Tetragonal Na3In2F5 from first principles

This crystal was modelled from Na3Li2F5 (I4/mmm; itself made from NaF by substitution) by replacing Li by In.

How was it computed?
Structure relaxed by PBEsol in the program VASP. Also run on that structure: the hybrid HSE06 (VASP). Relaxed separately: the machine-learned potential SevenNet-l3i5.

Computing times, on virtual CPUs of a shared server
Method | k-points | One run
PBEsol (VASP) | 8×8×8 | 3.2 min on 6 CPUs
r2SCAN+rVV10 (VASP) | 8×8×8 | 17 min on 6 CPUs
HSE06 (VASP) | 4×4×4 | 13 min on 16 CPUs
SevenNet-l3i5 | n/a | 1 s on 1 CPU
One run is the wall time to compute the 10-atom cell from scratch, at fixed geometry with those k-points, plus any analysis of its bands, orbitals and charges, which differs between methods.

An atom moved by 1.1 Å as the cell relaxed, so its bonds may not be those that it was built with. A machine-learned potential finds that this structure, once disturbed, distorts and gains at least 11 meV per atom. In PBEsol, the valence edge lies off the points of symmetry and was only roughly located, which at times puts the hole mass 10% or more off.

Where are the atoms?
The crystal is tetragonal (I4/mmm). Its primitive cell in extended XYZ format, in Å:
10
Lattice="0 -3.3674 0 -3.3674 0 0 1.6837 -1.6837 -13.2864" pbc="T T T"
In 0 -3.367 -8.06
In -1.684 -1.684 -5.226
F 0 -3.367 -4.422
F -1.684 -1.684 -2.341
F 0 0 0
F 0 -3.367 -10.946
F -1.684 -1.684 -8.865
Na 0 -3.367 -2.253
Na -1.684 -1.684 0
Na -1.684 -1.684 -11.033

Na has 6 F at 2.17 to 2.38 Å; In has 5 F at 2.51 to 2.89 Å.

What is known of its stability?
At 0 K, SevenNet-l3i5 finds it unstable, with imaginary vibration at the zone centre (down to 77i cm⁻¹).

What does the calculation predict?
Property | Method and value
Band gap (eV) | PBEsol gives 1.64, HSE06 gives 2.15
Formation energy (eV/atom) | PBEsol gives −2.233, SevenNet-l3i5 gives −2.314
Volume per atom (Å³) | PBEsol gives 15.07, SevenNet-l3i5 gives 17.94
Harmonic-mean hole mass (m_e) | PBEsol gives 1.64

In PBEsol the gap is indirect; the valence edge is mainly In s and F p; the conduction edge is mainly In p.